Computed properties of Pb2MnI6 (P-31m)

This crystal was built from Ca2MnI6 (P-31m) by replacing Ca by Pb.

How was it computed?
r2SCAN+rVV10: meta-GGA DFT (our DFT code), gave the structure
HSE06: hybrid DFT (VASP), at the r2SCAN+rVV10 geometry

Computing times, on virtual CPUs of a shared AMD EPYC server
Method | k-points | One run
r2SCAN+rVV10 (our DFT code) | 4×4×4 | 76 s on 2 CPUs
r2SCAN+rVV10 (VASP) | 4×4×4 | not given
r2SCAN (VASP) | 4×4×4 | not given
r2SCAN+rVV10+SOC (VASP) | 4×4×4 | not given
HLE17 (VASP) | 4×4×4 | not given
HSE06 (VASP) | 2×2×2 | not given
HISS (our DFT code) | 2×2×2 | 99 s on 2 CPUs
PBEsol+DMFT (w2dynamics) | 6×6×6 | not given
One run is the wall time to compute the 9-atom cell from scratch, at fixed geometry with those k-points, plus any analysis of its bands, orbitals and charges, which differs between methods. DMFT's k-points and times are for primitive cells, which can have fewer atoms, and one run covers its bands and all the iterations of its loop.

Spin-orbit coupling is left out of the properties listed below, though the crystal holds I and Pb. The formation energy's elemental references include the I2 molecule and antiferromagnetic fcc Mn. Bulk Pb2MnI6 was computed with parallel spins. At its relaxed geometry under rVV10, the lower of two antiparallel starts ends within 15 meV per magnetic atom, so the true order is left open.

Where are the atoms?
data_Pb2MnI6
_symmetry_space_group_name_H-M 'P-31m'
_symmetry_Int_Tables_number 162
_cell_length_a 7.714
_cell_length_b 7.714
_cell_length_c 6.972
_cell_angle_alpha 90
_cell_angle_beta 90
_cell_angle_gamma 120
loop_
_atom_site_label
_atom_site_fract_x
_atom_site_fract_y
_atom_site_fract_z
Pb1 0.3333 0.6667 0
Mn1 0 0 0
I1 0 0.3044 0.2532

What does the calculation predict?
Property | Method and value
Band gap (eV) | r2SCAN+rVV10 gives 2.82, HSE06 gives 3.20
Formation energy (eV/atom) | r2SCAN+rVV10 gives −1.027
Spin moment per atom (μB) | r2SCAN+rVV10 gives 0.56, HSE06 gives 0.56
Volume per atom (Å³) | r2SCAN+rVV10 gives 39.92

In r2SCAN+rVV10 the valence edge is mainly I p; the conduction edge is mainly Pb p. Local-orbital LDA in the program SIESTA disagrees on the band gap, giving 1.53 eV. LDA in the program VASP disagrees on the band gap, giving 1.55 eV. Dynamical mean-field theory (PBEsol+DMFT in w2dynamics; U = 6.8 eV and J = 0.76 eV on Mn d; a static U of 3 eV on I p) describes the paramagnet at 600 K. Such results depend on U and J, and a gap is typically 0.6 eV off. The paramagnet is an insulator, whose states are 9% Mn d just below the gap and 0% just above. It has a gap of about 3.1 eV and unscreened d moments of up to 4.9 μB.

What is known of its stability?
At 0 K, r2SCAN+rVV10 finds no imaginary vibration at the zone centre, though local-orbital LDA in the program SIESTA finds a vibration that is very soft or unstable.